Relaxed structures from a DFT study of Co on Al's site in AlP (F-43m)

They can include metastable forms and reference structures, such as a clean host or a free molecule. Learned potentials proposed many of the starting structures, and made any amorphous part.

A periodic cell (Al26CoP27, atomic moments summing to 1.8 μB), relaxed in r2SCAN:
54
Lattice="-8.2175 0 8.2175 0 8.2175 8.2175 -8.2175 8.2175 0" pbc="T T T"
Al -5.492 5.474 0.022
Al -2.697 0.027 2.702
Al -5.469 2.723 2.747
Al -8.195 5.472 2.733
Al -2.745 5.48 2.74
P -4.109 4.104 4.109
P -6.84 6.849 4.106
P -9.569 9.591 4.104
Al -5.52 0.026 5.515
Al -8.231 2.74 5.5
Al -2.749 2.722 5.471
Al -10.955 5.489 5.481
Al -5.474 5.48 5.476
Al -0.023 5.473 5.485
Al -8.207 8.213 5.475
P -6.851 4.123 6.849
P -4.101 6.85 6.839
P -9.587 6.862 6.849
P -6.84 9.589 6.842
P -9.593 12.297 6.84
P -12.335 9.588 6.864
Al -10.931 2.739 8.207
Al -5.501 2.742 8.227
Al -8.217 5.491 8.219
Al -2.725 5.476 8.194
Co -16.43 8.218 8.222
Al -10.963 8.212 8.228
Al -5.47 8.212 8.208
Al -8.218 10.939 8.218
P -15.118 9.538 9.539
P -9.497 15.076 9.506
P -9.584 4.123 9.586
P -12.335 6.85 9.594
P -6.846 6.862 9.587
P -9.595 9.589 9.594
P -4.1 9.589 9.571
P -12.325 12.339 9.592
P -6.843 12.297 9.594
Al -8.205 2.743 10.938
Al -13.711 8.237 10.945
Al -5.477 5.491 10.957
Al -8.227 8.212 10.961
Al -10.961 10.961 10.964
P -9.597 6.848 12.328
P -12.324 9.591 12.328
P -6.865 9.591 12.331
P -15.057 12.339 12.328
P -9.592 12.339 12.327
P -12.325 15.086 12.327
Al -10.937 8.238 13.712
Al -13.687 10.961 13.692
P -9.529 9.534 15.119
P -12.325 12.339 15.063
P -15.155 15.075 15.147

A periodic cell (Al26CoP27, atomic moments summing to 3.1 μB), relaxed in r2SCAN:
54
Lattice="-8.2175 0 8.2175 0 8.2175 8.2175 -8.2175 8.2175 0" pbc="T T T"
Al -5.472 5.477 0.008
Al -2.74 0.013 2.74
Al -5.481 2.748 2.742
Al -0.003 2.724 2.722
Al -8.218 5.493 2.727
Al -2.739 5.483 2.743
Al -5.484 8.218 2.737
P -4.109 4.115 4.109
P -6.854 6.854 4.112
P -9.584 9.592 4.113
Al -5.478 0.012 5.479
Al -8.215 2.723 5.497
Al -2.737 2.748 5.476
Al -10.952 5.473 5.482
Al -5.479 5.483 5.474
Al -8.217 8.219 5.483
P -6.851 4.119 6.846
P -9.588 6.853 6.849
P -4.114 6.854 6.847
P -12.323 9.596 6.847
P -6.844 9.591 6.848
P -9.582 12.328 6.849
Al -10.94 2.733 8.224
Al -5.492 2.734 8.211
Al -8.217 5.483 8.218
Al -2.744 5.478 8.208
Al -10.957 8.22 8.217
Al -5.476 8.22 8.22
Al -8.217 10.952 8.218
Co -8.215 16.413 8.22
P -15.093 9.534 9.537
P -9.586 15.105 9.547
P -9.584 4.119 9.59
P -12.322 6.855 9.588
P -6.846 6.853 9.586
P -9.59 9.591 9.588
P -4.112 9.596 9.589
P -12.331 12.323 9.59
P -6.853 12.329 9.586
Al -5.481 5.475 10.954
Al -8.216 8.219 10.953
Al -10.959 10.955 10.961
P -9.581 6.854 12.322
P -12.324 9.588 12.328
P -6.85 9.592 12.323
P -15.066 12.324 12.325
P -9.584 12.325 12.329
P -12.325 15.058 12.327
Al -8.218 5.493 13.708
Al -10.947 8.217 13.701
Al -13.69 10.954 13.694
P -9.555 9.53 15.122
P -12.319 12.322 15.065
P -15.068 15.102 15.105

A periodic cell (Al26CoP27, charge +2, atomic moments summing to 3 μB), relaxed in r2SCAN:
54
Lattice="-8.2175 0 8.2175 0 8.2175 8.2175 -8.2175 8.2175 0" pbc="T T T"
Al -5.475 5.466 0.035
Co -8.211 8.212 0.005
Al -2.712 0.035 2.717
Al -8.191 5.471 2.742
Al -2.745 5.486 2.747
Al -5.468 2.732 2.751
P -4.108 4.099 4.11
P -6.846 6.846 4.107
P -9.571 9.58 4.106
Al -5.505 0.035 5.501
Al -2.748 2.728 5.466
Al -8.212 2.757 5.483
Al -10.957 5.493 5.481
Al -5.473 5.486 5.471
Al -0.028 5.47 5.475
Al -8.212 8.223 5.484
P -6.855 4.121 6.849
P -9.591 6.85 6.849
P -4.105 6.848 6.839
P -6.841 9.581 6.843
P -9.59 12.292 6.84
P -12.331 9.579 6.86
Al -10.946 2.757 8.229
Al -5.486 2.757 8.206
Al -8.216 5.502 8.219
Al -2.742 5.466 8.181
Al -10.958 8.223 8.225
Al -5.476 8.223 8.211
Al -8.217 10.945 8.217
P -15.133 9.55 9.516
P -9.514 15.065 9.499
P -9.58 4.122 9.586
P -12.331 6.846 9.596
P -6.843 6.852 9.589
P -9.593 9.582 9.591
P -4.104 9.579 9.574
P -12.329 12.329 9.591
P -6.846 12.291 9.594
Al -13.712 8.236 10.947
Al -8.225 2.758 10.955
Al -5.475 5.493 10.955
Al -8.222 8.224 10.952
Al -10.959 10.965 10.956
P -9.589 6.847 12.327
P -12.325 9.59 12.328
P -6.864 9.581 12.329
P -15.053 12.331 12.326
P -9.598 12.329 12.327
P -12.326 15.079 12.327
Al -10.939 8.236 13.707
Al -13.692 10.966 13.698
P -9.512 9.54 15.148
P -12.322 12.328 15.062
P -15.14 15.064 15.154

A periodic cell (Al26CoP27, charge -2, atomic moments summing to 1.8 μB), relaxed in r2SCAN:
54
Lattice="-8.2175 0 8.2175 0 8.2175 8.2175 -8.2175 8.2175 0" pbc="T T T"
P -4.106 4.105 4.109
P -6.846 6.844 4.108
P -9.59 9.586 4.104
Al -5.482 5.472 5.487
Al -8.214 8.215 5.47
Al -10.95 10.952 5.486
P -6.847 4.089 6.849
P -9.584 6.843 6.849
P -12.332 9.585 6.845
P -6.845 9.594 6.848
P -9.587 12.339 6.847
P -4.104 6.845 6.85
Co -8.234 0.098 8.203
Al -8.218 5.452 8.219
Al -10.965 8.213 8.22
Al -5.466 8.216 8.218
Al -8.216 10.974 8.22
Al -13.718 10.915 8.261
Al -10.91 13.74 8.262
P -9.502 15.14 9.51
P -9.586 4.087 9.589
P -12.329 6.846 9.59
P -6.848 6.842 9.585
P -15.095 9.526 9.558
P -9.589 9.593 9.59
P -4.1 9.585 9.592
P -12.322 12.333 9.581
P -6.844 12.339 9.59
Al -13.722 8.248 10.934
Al -16.39 10.914 10.935
Al -8.258 13.74 10.914
Al -10.913 16.385 10.917
Al -10.947 5.474 10.951
Al -8.216 8.214 10.966
Al -10.967 10.963 10.971
Al -5.483 10.951 10.952
Al -13.687 13.683 10.965
P -9.585 6.846 12.331
P -12.326 9.574 12.325
P -6.843 9.584 12.334
P -15.07 12.333 12.33
P -9.58 12.336 12.322
P -12.326 15.07 12.327
Al -10.935 8.246 13.717
Al -8.257 10.922 13.713
Al -13.682 10.961 13.685
Al -16.39 13.74 13.741
Al -10.964 13.682 13.69
Al -13.736 16.386 13.74
P -9.573 9.549 15.077
P -12.332 12.335 15.072
P -15.144 15.142 15.151
Al -10.939 10.923 16.395
Al -13.738 13.742 16.395

A periodic cell (Al26CoP27, charge -4), relaxed in r2SCAN:
54
Lattice="-8.2175 0 8.2175 0 8.2175 8.2175 -8.2175 8.2175 0" pbc="T T T"
P -4.118 4.114 4.1
P -6.857 6.844 4.085
P -9.6 9.583 4.09
Al -5.503 5.477 5.487
Al -8.223 8.208 5.451
Al -10.96 10.949 5.478
P -6.86 4.077 6.842
P -9.601 6.835 6.834
P -4.097 6.842 6.84
P -12.349 9.582 6.836
P -6.849 9.595 6.831
P -9.6 12.343 6.836
Al -8.226 5.445 8.21
Al -10.985 8.208 8.212
Al -5.465 8.209 8.205
Co -0.01 8.213 8.208
Al -8.227 10.977 8.209
Al -13.771 10.873 8.292
Al -10.9 13.749 8.28
P -15.188 9.453 9.468
P -9.49 15.16 9.482
P -9.595 4.076 9.576
P -12.353 6.844 9.577
P -6.856 6.842 9.581
P -9.606 9.596 9.586
P -4.105 9.583 9.583
P -12.345 12.325 9.565
P -6.856 12.343 9.58
Al -10.95 5.478 10.932
Al -13.771 8.293 10.882
Al -16.363 10.872 10.883
Al -5.494 10.95 10.941
Al -8.293 13.751 10.888
Al -10.907 16.361 10.892
Al -8.234 8.208 10.971
Al -10.99 10.965 10.976
Al -13.696 13.667 10.959
P -9.598 6.841 12.339
P -12.335 9.56 12.319
P -6.856 9.584 12.328
P -15.089 12.324 12.309
P -9.581 12.322 12.326
P -12.34 15.066 12.314
Al -13.678 10.964 13.662
Al -10.979 13.663 13.674
Al -13.765 16.362 13.743
Al -10.894 8.295 13.76
Al -8.312 10.871 13.755
Al -16.374 13.751 13.753
P -12.328 12.322 15.072
P -9.477 9.454 15.174
P -15.175 15.161 15.16
Al -10.898 10.872 16.34
Al -13.768 13.75 16.359

A periodic cell (Al26CoP27, charge -3, atomic moments summing to 1.7 μB), relaxed in r2SCAN:
54
Lattice="-8.2175 0 8.2175 0 8.2175 8.2175 -8.2175 8.2175 0" pbc="T T T"
P -4.102 4.109 4.114
P -6.841 6.844 4.093
P -9.594 9.592 4.097
Al -5.478 5.472 5.481
Al -8.221 8.211 5.452
Al -10.938 10.95 5.487
P -6.847 4.088 6.842
P -9.574 6.849 6.84
P -4.088 6.844 6.846
P -6.846 9.585 6.842
P -9.579 12.352 6.838
P -12.323 9.574 6.851
Co -8.25 0.095 8.198
Al -8.225 5.457 8.218
Al -10.945 8.198 8.227
Al -5.452 8.21 8.214
Al -8.225 10.969 8.213
Al -13.71 10.91 8.261
Al -10.905 13.726 8.27
P -9.515 15.121 9.53
P -9.576 4.092 9.587
P -12.328 6.846 9.597
P -6.838 6.847 9.573
P -15.083 9.538 9.56
P -9.576 9.594 9.582
P -4.097 9.588 9.598
P -12.313 12.319 9.586
P -6.841 12.341 9.577
Al -10.933 5.47 10.948
Al -13.716 8.251 10.93
Al -16.395 10.906 10.927
Al -5.478 10.955 10.95
Al -8.266 13.726 10.916
Al -10.908 16.379 10.918
Al -8.229 8.2 10.959
Al -10.947 10.943 10.975
Al -13.679 13.683 10.957
P -9.585 6.845 12.332
P -12.328 9.575 12.334
P -6.838 9.574 12.319
P -15.069 12.331 12.317
P -9.577 12.335 12.322
P -12.324 15.072 12.329
Al -10.918 8.247 13.708
Al -8.259 10.916 13.693
Al -13.682 10.954 13.684
Al -16.388 13.739 13.729
Al -10.949 13.681 13.69
Al -13.731 16.378 13.735
P -9.582 9.577 15.057
P -12.324 12.329 15.078
P -15.127 15.126 15.138
Al -10.925 10.921 16.404
Al -13.727 13.736 16.395

A periodic cell (Al26CoP27, charge -1, atomic moments summing to 2.5 μB), relaxed in r2SCAN:
54
Lattice="-8.2175 0 8.2175 0 8.2175 8.2175 -8.2175 8.2175 0" pbc="T T T"
Al -5.48 2.746 2.738
P -4.109 4.12 4.109
P -6.849 6.853 4.103
P -9.59 9.593 4.108
Al -2.737 2.745 5.479
Al -5.481 5.487 5.48
Al -8.217 8.218 5.471
P -6.846 4.112 6.846
P -9.588 6.851 6.847
P -4.105 6.852 6.848
P -12.326 9.593 6.844
P -6.848 9.592 6.848
P -9.587 12.335 6.847
Al -8.217 5.473 8.218
Al -10.963 8.218 8.218
Al -5.471 8.218 8.218
Al -13.718 10.934 8.233
Al -8.217 10.965 8.218
Al -10.941 13.712 8.236
Co -8.214 16.417 8.221
P -15.106 9.55 9.546
P -9.588 4.112 9.589
P -12.331 6.853 9.586
P -6.846 6.851 9.589
P -9.587 9.592 9.588
P -4.109 9.593 9.591
P -12.33 12.324 9.584
P -6.848 12.336 9.587
P -9.555 15.098 9.556
Al -13.716 8.242 10.936
Al -16.418 10.934 10.934
Al -8.239 13.712 10.943
Al -10.938 16.421 10.939
Al -10.954 5.487 10.954
Al -8.216 8.218 10.965
Al -10.962 10.959 10.964
Al -13.692 13.687 10.961
P -9.586 6.852 12.331
P -12.325 9.584 12.328
P -6.844 9.594 12.327
P -15.068 12.324 12.323
P -9.582 12.322 12.332
P -12.325 15.068 12.327
Al -10.934 8.242 13.72
Al -8.234 10.932 13.722
Al -13.688 10.959 13.69
Al -16.415 13.713 13.712
Al -10.958 13.687 13.694
Al -13.713 16.42 13.714
P -9.544 9.546 15.11
P -12.321 12.323 15.07
P -15.096 15.098 15.098
Al -10.932 10.932 16.419
Al -13.71 13.711 16.416

A periodic cell (Al26CoP27, charge +1, atomic moments summing to 0.9 μB), relaxed in r2SCAN:
54
Lattice="-8.2175 0 8.2175 0 8.2175 8.2175 -8.2175 8.2175 0" pbc="T T T"
Al -5.482 5.503 0.042
Al -2.74 0.054 2.742
Al -5.481 2.748 2.74
Al -2.737 5.45 2.741
Al -8.189 5.503 2.746
Al -8.235 10.928 2.741
Al -5.455 8.191 2.771
P -4.111 4.1 4.117
P -6.84 6.846 4.137
P -9.58 9.582 4.136
Al -5.486 0.055 5.484
Al -2.736 2.749 5.486
Al -10.954 5.476 5.49
Al -5.484 5.454 5.49
Al -0.039 5.507 5.483
Al -8.212 8.207 5.505
Al -2.763 8.203 5.46
Al -5.485 10.957 5.489
P -4.131 6.853 6.843
P -6.86 4.082 6.857
P -9.585 6.837 6.859
P -12.305 9.582 6.859
P -6.854 9.598 6.856
P -9.584 12.334 6.857
Co -8.22 0.028 8.222
Al -8.219 5.462 8.221
Al -2.737 5.507 8.183
Al -10.939 8.208 8.23
Al -5.501 8.209 8.217
Al -13.704 10.925 8.201
Al -2.738 10.928 8.228
Al -8.217 10.961 8.227
P -9.5 15.163 9.513
P -9.582 4.082 9.582
P -12.304 6.847 9.603
P -6.858 6.838 9.585
P -15.111 9.443 9.553
P -9.587 9.597 9.589
P -4.13 9.583 9.581
P -12.326 12.331 9.589
P -6.853 12.336 9.593
Al -8.226 8.21 10.942
Al -5.489 5.477 10.953
Al -10.953 10.96 10.956
P -9.602 6.852 12.307
P -12.33 9.609 12.327
P -6.86 9.587 12.308
P -15.068 12.332 12.336
P -9.591 12.334 12.325
P -12.331 15.06 12.331
Al -8.217 10.928 13.702
P -9.546 9.455 15.111
P -12.336 12.334 15.07
P -15.148 15.161 15.157

A periodic cell (Al26CoP27, charge +1, atomic moments summing to 2.5 μB), relaxed in r2SCAN:
54
Lattice="-8.2175 0 8.2175 0 8.2175 8.2175 -8.2175 8.2175 0" pbc="T T T"
Al -5.463 5.465 0.032
Al -2.723 0.047 2.725
Al -8.195 5.481 2.742
Al -2.742 5.468 2.743
Al -5.481 8.219 2.744
P -4.111 4.093 4.107
P -6.838 6.846 4.111
P -9.573 9.588 4.113
Al -5.496 0.046 5.491
Al -8.211 2.745 5.487
Al -2.734 2.741 5.476
Al -10.947 5.501 5.488
Al -5.475 5.468 5.474
Al -0.025 5.479 5.474
Al -8.204 8.212 5.48
Al -5.471 10.953 5.48
P -4.109 6.848 6.833
P -6.839 9.585 6.845
P -6.855 4.112 6.852
P -9.585 6.869 6.854
P -12.325 9.591 6.856
P -9.578 12.314 6.851
Al -10.95 2.75 8.226
Al -5.481 2.752 8.207
Al -8.217 5.495 8.217
Al -2.753 5.465 8.182
Co -16.431 8.22 8.221
Al -10.964 8.212 8.229
Al -5.472 8.212 8.209
Al -8.215 10.933 8.22
P -15.092 9.534 9.54
P -9.564 15.074 9.525
P -9.58 4.114 9.581
P -12.327 6.847 9.603
P -6.851 6.866 9.581
P -9.596 9.585 9.591
P -4.109 9.592 9.577
P -12.332 12.334 9.602
P -6.855 12.319 9.585
Al -8.227 2.747 10.95
Al -5.485 5.502 10.95
Al -8.228 8.213 10.955
Al -10.959 10.953 10.96
Al -5.485 10.956 10.956
P -9.596 6.846 12.321
P -12.323 9.588 12.329
P -6.863 9.59 12.324
P -15.052 12.333 12.324
P -9.598 12.334 12.33
P -12.324 15.08 12.328
Al -10.947 8.218 13.697
P -9.555 9.527 15.123
P -12.318 12.334 15.053
P -15.092 15.071 15.126

A periodic cell (Al26CoP27, charge +1, atomic moments summing to 3.6 μB), relaxed in r2SCAN:
54
Lattice="-8.2175 0 8.2175 0 8.2175 8.2175 -8.2175 8.2175 0" pbc="T T T"
Al -5.48 5.479 0.01
Co -8.212 8.21 0.006
Al -2.732 0.003 2.733
Al -5.474 2.747 2.744
Al -0.014 2.745 2.736
Al -8.212 5.48 2.734
Al -2.744 5.49 2.748
P -4.108 4.112 4.11
P -6.855 6.852 4.106
P -9.586 9.581 4.107
Al -5.483 0.004 5.486
Al -8.205 2.748 5.486
Al -2.742 2.743 5.474
Al -10.955 5.478 5.481
Al -5.473 5.49 5.469
Al -0.007 5.479 5.483
Al -8.218 8.223 5.484
Al -5.478 10.957 5.479
P -6.847 4.126 6.847
P -9.589 6.847 6.847
P -12.325 9.581 6.848
P -6.847 9.588 6.846
P -9.586 12.316 6.846
P -4.11 6.852 6.852
Al -10.948 2.748 8.232
Al -5.483 2.745 8.201
Al -8.216 5.489 8.219
Al -2.738 5.476 8.206
Al -10.952 8.223 8.218
Al -5.482 8.224 8.217
Al -8.218 10.952 8.217
P -15.12 9.55 9.531
P -9.553 15.091 9.544
P -9.587 4.126 9.59
P -6.845 6.849 9.589
P -12.325 6.851 9.584
P -9.588 9.588 9.589
P -4.107 9.582 9.586
P -12.331 12.322 9.587
P -6.848 12.315 9.588
Al -5.479 5.477 10.955
Al -13.702 8.222 10.95
Al -8.216 8.224 10.952
Al -10.957 10.958 10.956
P -9.58 6.854 12.328
P -12.325 9.592 12.327
P -6.849 9.582 12.33
P -15.062 12.323 12.323
P -9.59 12.321 12.331
P -12.326 15.061 12.326
Al -10.95 8.22 13.703
P -9.522 9.536 15.133
P -12.321 12.32 15.065
P -15.102 15.092 15.106

A periodic cell (Al63CoP64, atomic moments summing to 1.8 μB), relaxed in r2SCAN:
128
Lattice="-10.9567 0 10.9567 0 10.9567 10.9567 -10.9567 10.9567 0" pbc="T T T"
Al -5.479 5.478 0.002
Al -2.683 0.021 2.687
Al -10.936 8.216 2.724
Al -5.484 8.217 2.739
P -4.107 4.104 4.105
P -6.848 6.841 4.109
P -9.58 9.584 4.107
P -12.308 12.329 4.102
Al -5.479 0.007 5.478
Al -2.737 2.731 5.47
Al -10.955 5.478 5.478
Al -5.479 5.471 5.478
Al -0.004 5.478 5.477
Al -13.69 8.222 5.472
Al -8.215 8.215 5.478
Al -2.743 8.215 5.477
Al -10.948 10.952 5.474
P -6.852 4.104 6.849
P -9.588 6.849 6.848
P -4.11 6.842 6.846
P -12.326 9.59 6.844
P -6.844 9.585 6.845
P -9.581 12.328 6.843
P -12.326 15.055 6.841
P -15.066 12.324 6.85
Al -10.976 2.736 8.239
Al -5.491 2.73 8.222
Al -13.698 5.487 8.216
Al -8.22 5.477 8.22
Al -16.444 8.222 8.224
Al -10.956 8.222 8.215
Al -5.476 8.216 8.216
Al -0.022 8.217 8.231
Al -13.696 10.953 8.219
Al -8.213 10.956 8.213
Al -10.954 13.69 8.214
Al -13.705 16.415 8.209
Al -8.276 0.02 8.268
P -9.594 4.115 9.59
P -6.848 6.849 9.587
P -12.329 6.858 9.585
P -15.072 9.59 9.588
P -9.586 9.592 9.585
P -4.102 9.586 9.579
P -17.819 12.326 9.605
P -12.328 12.327 9.586
P -6.842 12.327 9.581
P -15.073 15.054 9.587
P -9.583 15.061 9.582
P -12.334 17.775 9.578
Al -13.666 2.732 10.939
Al -2.716 8.221 10.935
Al -5.471 10.952 10.947
Co -10.956 0.016 10.957
Al -8.249 2.732 10.972
Al -10.958 5.489 10.956
Al -5.48 5.477 10.953
Al -13.699 8.222 10.958
Al -8.216 8.222 10.955
Al -16.443 10.951 10.965
Al -10.957 10.957 10.956
Al -13.701 13.69 10.96
Al -8.214 13.689 10.952
Al -10.958 16.42 10.956
Al -8.242 19.176 10.976
P -12.237 20.549 12.246
P -12.321 4.115 12.322
P -15.068 6.85 12.325
P -9.586 6.858 12.327
P -17.814 9.586 12.333
P -12.329 9.592 12.326
P -6.843 9.591 12.323
P -20.592 12.282 12.289
P -15.073 12.327 12.331
P -9.587 12.327 12.326
P -4.097 12.326 12.307
P -17.813 15.068 12.327
P -12.333 15.062 12.33
P -6.843 15.054 12.324
P -15.056 17.813 12.32
P -9.582 17.775 12.333
Al -10.94 2.737 13.674
Al -13.695 5.478 13.692
Al -8.216 5.489 13.697
Al -10.959 8.222 13.696
Al -5.471 8.223 13.688
Al -19.196 10.973 13.679
Al -13.702 10.956 13.699
Al -8.219 10.953 13.693
Al -16.442 13.7 13.7
Al -10.962 13.69 13.698
Al -5.468 13.687 13.69
Al -13.697 16.438 13.696
Al -8.211 16.415 13.702
P -15.039 20.555 15.038
P -12.327 6.849 15.063
P -15.071 9.586 15.066
P -9.589 9.591 15.068
P -17.81 12.326 15.061
P -12.334 12.327 15.069
P -6.849 12.322 15.062
P -20.541 15.071 15.061
P -15.069 15.073 15.068
P -9.59 15.055 15.07
P -17.802 17.821 15.066
P -12.322 17.811 15.058
Al -8.225 8.223 16.44
Al -16.436 10.963 16.434
Al -10.968 10.952 16.438
Al -19.17 13.7 16.43
Al -13.7 13.7 16.44
Al -8.222 13.687 16.442
Al -16.435 16.447 16.435
P -12.336 9.584 17.805
P -15.062 12.325 17.807
P -9.608 12.329 17.81
P -17.801 15.072 17.802
P -12.329 15.071 17.808
P -20.549 17.812 17.811
P -15.068 17.82 17.803
P -17.833 20.555 17.831
Al -13.675 10.974 19.191
Al -16.428 13.7 19.17
Al -19.175 16.438 19.173
P -15.059 15.068 20.543
P -17.816 17.813 20.549
P -12.28 12.281 20.582
P -20.635 20.548 20.623

A periodic cell (Al63CoP64, charge +2), relaxed in r2SCAN:
128
Lattice="-10.9567 0 10.9567 0 10.9567 10.9567 -10.9567 10.9567 0" pbc="T T T"
Al -2.732 2.735 0.046
Al -5.475 5.477 0.009
Al -8.217 8.222 0.039
Al -2.745 0.048 2.743
Al -0.046 2.737 2.732
Al -5.488 2.753 2.747
Al -8.212 5.476 2.746
Al -2.749 5.492 2.748
Al -10.92 8.222 2.738
Al -5.472 8.217 2.748
Al -8.227 10.925 2.729
P -4.11 4.113 4.109
P -6.849 6.853 4.108
P -9.59 9.594 4.113
P -12.326 12.328 4.12
Al -5.479 0.018 5.478
Al -8.211 2.753 5.469
Al -2.747 2.753 5.487
Al -10.949 5.477 5.482
Al -5.479 5.485 5.477
Al -0.01 5.478 5.475
Al -13.69 8.22 5.484
Al -8.21 8.217 5.484
Al -2.748 8.216 5.471
Al -10.957 10.958 5.493
Al -8.221 13.69 5.479
P -6.848 4.113 6.846
P -9.59 6.853 6.846
P -4.109 6.853 6.847
P -6.848 9.595 6.845
P -15.065 12.327 6.847
P -9.588 12.328 6.85
P -12.324 15.071 6.848
P -12.326 9.59 6.851
Al -8.213 0.048 8.213
Al -10.912 2.735 8.226
Al -5.469 2.753 8.208
Al -13.69 5.48 8.223
Al -8.21 5.491 8.207
Al -2.746 5.476 8.209
Al -16.428 8.22 8.223
Al -10.956 8.222 8.22
Al -5.486 8.216 8.207
Al -0.04 8.221 8.216
Al -2.729 10.924 8.229
Al -13.693 10.96 8.22
Al -8.22 10.957 8.219
Al -10.958 13.695 8.219
Al -5.479 13.69 8.222
Al -8.222 16.43 8.222
P -9.588 4.124 9.587
P -12.327 6.853 9.587
P -6.848 6.853 9.588
P -15.062 9.59 9.587
P -9.588 9.591 9.586
P -4.118 9.593 9.588
P -17.791 12.328 9.587
P -12.326 12.329 9.587
P -6.851 12.329 9.587
P -15.065 15.071 9.589
P -9.589 15.065 9.588
P -12.324 17.8 9.589
Al -8.223 2.737 10.909
Al -5.482 5.479 10.945
Al -2.741 8.221 10.915
Al -10.957 5.497 10.957
Al -13.693 8.222 10.958
Al -8.221 8.222 10.955
Al -16.419 10.957 10.957
Al -10.957 10.959 10.956
Al -5.495 10.958 10.956
Al -13.694 13.695 10.955
Al -8.22 13.695 10.958
Al -10.957 16.423 10.956
Co -10.954 21.887 10.959
P -20.659 12.227 12.209
P -12.241 20.646 12.236
P -12.326 4.124 12.325
P -15.067 6.853 12.324
P -9.588 6.854 12.326
P -17.798 9.594 12.324
P -12.326 9.591 12.326
P -6.852 9.59 12.325
P -15.063 12.329 12.326
P -9.588 12.329 12.326
P -4.123 12.328 12.325
P -17.822 15.049 12.327
P -12.326 15.065 12.325
P -6.849 15.071 12.323
P -15.054 17.818 12.328
P -9.591 17.801 12.323
Al -8.223 5.481 13.69
Al -10.959 8.222 13.692
Al -5.486 8.221 13.69
Al -13.694 10.957 13.694
Al -8.221 10.96 13.692
Al -16.434 13.69 13.692
Al -10.956 13.695 13.694
Al -13.691 16.431 13.692
P -17.824 12.327 15.046
P -20.543 15.049 15.047
P -12.325 6.853 15.067
P -15.068 9.595 15.067
P -9.588 9.59 15.062
P -12.327 12.329 15.063
P -6.849 12.328 15.065
P -15.066 15.065 15.065
P -9.59 15.07 15.064
P -17.805 17.804 15.065
P -12.328 17.818 15.053
P -15.055 20.539 15.055
Al -8.223 8.221 16.428
Al -16.435 10.96 16.436
Al -10.957 10.958 16.419
Al -13.692 13.69 16.435
Al -16.435 16.433 16.435
P -12.325 9.594 17.798
P -15.045 12.327 17.825
P -9.588 12.328 17.792
P -12.326 15.047 17.824
P -17.805 15.065 17.805
P -20.542 17.818 17.817
P -15.065 17.803 17.805
P -17.815 20.539 17.815
P -15.047 15.047 20.544
P -17.818 17.818 20.542
P -20.632 20.646 20.63
P -12.208 12.22 20.664

A periodic cell (Al63CoP64, charge -1, atomic moments summing to 2.5 μB), relaxed in r2SCAN:
128
Lattice="-10.9567 0 10.9567 0 10.9567 10.9567 -10.9567 10.9567 0" pbc="T T T"
P -4.108 4.11 4.108
P -6.849 6.851 4.107
P -9.588 9.588 4.101
P -12.328 12.327 4.103
Al -5.479 5.48 5.478
Al -8.225 8.224 5.473
Al -10.957 10.956 5.466
Al -13.691 13.691 5.473
P -6.849 4.11 6.848
P -9.589 6.847 6.846
P -4.108 6.851 6.848
P -12.327 9.587 6.845
P -6.846 9.588 6.846
P -15.068 12.326 6.845
P -9.588 12.326 6.845
P -12.326 15.069 6.846
Al -8.224 5.473 8.223
Al -10.959 8.215 8.216
Al -5.474 8.224 8.224
Al -13.698 10.954 8.215
Al -8.215 10.958 8.215
Al -16.44 13.691 8.222
Al -10.955 13.698 8.215
Al -13.691 16.441 8.223
P -9.587 4.102 9.587
P -12.326 6.844 9.587
P -6.847 6.847 9.588
P -15.068 9.587 9.587
P -9.587 9.587 9.586
P -4.102 9.587 9.588
P -17.81 12.327 9.585
P -12.327 12.328 9.586
P -6.845 12.326 9.588
P -15.068 15.069 9.587
P -9.587 15.068 9.587
P -12.326 17.811 9.587
Al -10.956 5.464 10.957
Al -13.697 8.215 10.954
Al -8.216 8.215 10.959
Al -16.447 10.956 10.956
Al -10.957 10.957 10.957
Al -5.466 10.955 10.957
Al -19.201 13.667 10.976
Al -13.699 13.698 10.958
Al -8.215 13.698 10.955
Al -16.436 16.434 10.965
Al -10.957 16.446 10.957
Al -13.67 19.199 10.977
Co -10.956 21.91 10.957
P -12.327 4.102 12.327
P -15.067 6.847 12.325
P -9.587 6.844 12.326
P -17.812 9.588 12.325
P -12.327 9.587 12.327
P -6.845 9.587 12.327
P -20.577 12.293 12.293
P -15.068 12.326 12.325
P -9.586 12.328 12.327
P -4.103 12.326 12.328
P -17.81 15.06 12.321
P -12.326 15.068 12.326
P -6.846 15.068 12.326
P -15.062 17.808 12.323
P -9.588 17.811 12.326
P -12.294 20.576 12.294
Al -13.69 5.473 13.69
Al -16.44 8.224 13.689
Al -10.954 8.215 13.698
Al -19.201 10.977 13.669
Al -13.698 10.958 13.698
Al -8.215 10.954 13.698
Al -21.894 13.668 13.669
Al -16.442 13.695 13.697
Al -10.958 13.698 13.699
Al -5.473 13.691 13.691
Al -19.173 16.426 13.697
Al -13.698 16.438 13.698
Al -8.223 16.441 13.69
Al -16.43 19.17 13.698
Al -10.978 19.199 13.67
Al -13.67 21.893 13.67
P -12.325 6.847 15.067
P -15.067 9.588 15.067
P -9.587 9.587 15.069
P -17.809 12.321 15.061
P -12.325 12.326 15.069
P -6.846 12.326 15.068
P -20.549 15.06 15.061
P -15.065 15.062 15.066
P -9.588 15.068 15.068
P -17.805 17.802 15.066
P -12.324 17.808 15.062
P -15.062 20.547 15.061
Al -13.689 8.224 16.44
Al -16.435 10.965 16.435
Al -10.956 10.955 16.448
Al -19.173 13.695 16.428
Al -13.696 13.694 16.444
Al -8.223 13.691 16.44
Al -21.905 16.434 16.435
Al -16.435 16.431 16.436
Al -10.965 16.434 16.436
Al -19.172 19.171 16.44
Al -13.697 19.171 16.43
Al -16.435 21.905 16.435
P -12.326 9.587 17.812
P -15.061 12.32 17.809
P -9.586 12.327 17.811
P -17.804 15.062 17.805
P -12.32 15.06 17.81
P -20.547 17.808 17.808
P -15.065 17.802 17.805
P -17.809 20.547 17.809
Al -13.669 10.977 19.202
Al -16.427 13.694 19.174
Al -10.976 13.667 19.201
Al -19.172 16.438 19.172
Al -13.696 16.425 19.174
Al -21.892 19.199 19.2
Al -16.439 19.17 19.173
Al -19.2 21.893 19.2
P -15.061 15.06 20.55
P -17.808 17.808 20.547
P -12.293 12.293 20.578
P -20.576 20.576 20.576
Al -13.669 13.667 21.894
Al -16.435 16.434 21.906
Al -19.2 19.199 21.893
